Relaxed structures: HfZr2Rh3

Biaxial strain was applied to HfZr2Rh3 in the (001) plane. Positive strain is tensile. Indices refer to the conventional cell of the ordered crystal (Immm). The atoms and the rest of the lattice relaxed, so that the only stress is the imposed one.

HfZr2Rh3 (Immm), relaxed in OFR2 (VASP):
{"group": "Immm", "cell": {"a": 3.246, "b": 4.343, "c": 14.96}, "sites": [["Hf", "2a", 0, 0, 0], ["Rh", "2c", 0, 0, 0.5], ["Rh", "4j", 0, 0.5, 0.3569], ["Zr", "4j", 0, 0.5, 0.1749]]}

HfZr2Rh3 (Immm), -0.5% biaxial strain in the (001) plane, relaxed in r2SCAN (VASP):
{"group": "Immm", "cell": {"a": 3.236, "b": 4.35, "c": 15.132}, "sites": [["Hf", "2a", 0, 0, 0], ["Rh", "2c", 0, 0, 0.5], ["Rh", "4j", 0, 0.5, 0.357], ["Zr", "4j", 0, 0.5, 0.175]]}

HfZr2Rh3 (Immm), -0.5% biaxial strain in the (001) plane, relaxed in PBEsol (GPAW):
{"group": "Immm", "cell": {"a": 3.228, "b": 4.329, "c": 15.004}, "sites": [["Hf", "2a", 0, 0, 0], ["Rh", "2c", 0, 0, 0.5], ["Rh", "4j", 0, 0.5, 0.3561], ["Zr", "4j", 0, 0.5, 0.1752]]}

HfZr2Rh3 (Immm), -0.5% biaxial strain in the (001) plane, relaxed in OFR2 (VASP):
{"group": "Immm", "cell": {"a": 3.23, "b": 4.321, "c": 15.034}, "sites": [["Hf", "2a", 0, 0, 0], ["Rh", "2c", 0, 0, 0.5], ["Rh", "4j", 0, 0.5, 0.357], ["Zr", "4j", 0, 0.5, 0.1751]]}

HfZr2Rh3 (Immm), -1% biaxial strain in the (001) plane, relaxed in r2SCAN (VASP):
{"group": "Immm", "cell": {"a": 3.22, "b": 4.329, "c": 15.206}, "sites": [["Hf", "2a", 0, 0, 0], ["Rh", "2c", 0, 0, 0.5], ["Rh", "4j", 0, 0.5, 0.357], ["Zr", "4j", 0, 0.5, 0.1752]]}

HfZr2Rh3 (Immm), -1% biaxial strain in the (001) plane, relaxed in PBEsol (GPAW):
{"group": "Immm", "cell": {"a": 3.212, "b": 4.307, "c": 15.079}, "sites": [["Hf", "2a", 0, 0, 0], ["Rh", "2c", 0, 0, 0.5], ["Rh", "4j", 0, 0.5, 0.3562], ["Zr", "4j", 0, 0.5, 0.1755]]}

HfZr2Rh3 (Immm), -1% biaxial strain in the (001) plane, relaxed in OFR2 (VASP):
{"group": "Immm", "cell": {"a": 3.214, "b": 4.299, "c": 15.108}, "sites": [["Hf", "2a", 0, 0, 0], ["Rh", "2c", 0, 0, 0.5], ["Rh", "4j", 0, 0.5, 0.357], ["Zr", "4j", 0, 0.5, 0.1753]]}

HfZr2Rh3 (Immm), -1.5% biaxial strain in the (001) plane, relaxed in r2SCAN (VASP) (doubtful):
{"group": "Immm", "cell": {"a": 3.203, "b": 4.307, "c": 15.28}, "sites": [["Hf", "2a", 0, 0, 0], ["Rh", "2c", 0, 0, 0.5], ["Rh", "4j", 0, 0.5, 0.3571], ["Zr", "4j", 0, 0.5, 0.1754]]}

HfZr2Rh3 (Immm), -1.5% biaxial strain in the (001) plane, relaxed in PBEsol (GPAW):
{"group": "Immm", "cell": {"a": 3.195, "b": 4.285, "c": 15.153}, "sites": [["Hf", "2a", 0, 0, 0], ["Rh", "2c", 0, 0, 0.5], ["Rh", "4j", 0, 0.5, 0.3563], ["Zr", "4j", 0, 0.5, 0.1757]]}

HfZr2Rh3 (Immm), -1.5% biaxial strain in the (001) plane, relaxed in OFR2 (VASP):
{"group": "Immm", "cell": {"a": 3.198, "b": 4.278, "c": 15.182}, "sites": [["Hf", "2a", 0, 0, 0], ["Rh", "2c", 0, 0, 0.5], ["Rh", "4j", 0, 0.5, 0.3571], ["Zr", "4j", 0, 0.5, 0.1755]]}

HfZr2Rh3 (Immm), -1.5% biaxial strain in the (001) plane, other dimensions held, relaxed in r2SCAN (VASP):
{"group": "Immm", "cell": {"a": 3.203, "b": 4.307, "c": 15.057}, "sites": [["Hf", "2a", 0, 0, 0], ["Rh", "2c", 0, 0, 0.5], ["Rh", "4j", 0, 0.5, 0.3567], ["Zr", "4j", 0, 0.5, 0.1753]]}

HfZr2Rh3 (Immm), -1.5% biaxial strain in the (001) plane, other dimensions held, relaxed in PBEsol (GPAW):
{"group": "Immm", "cell": {"a": 3.195, "b": 4.285, "c": 14.931}, "sites": [["Hf", "2a", 0, 0, 0], ["Rh", "2c", 0, 0, 0.5], ["Rh", "4j", 0, 0.5, 0.3559], ["Zr", "4j", 0, 0.5, 0.1755]]}

HfZr2Rh3 (Immm), -1.5% biaxial strain in the (001) plane, other dimensions held, relaxed in OFR2 (VASP):
{"group": "Immm", "cell": {"a": 3.198, "b": 4.278, "c": 14.959}, "sites": [["Hf", "2a", 0, 0, 0], ["Rh", "2c", 0, 0, 0.5], ["Rh", "4j", 0, 0.5, 0.3567], ["Zr", "4j", 0, 0.5, 0.1754]]}
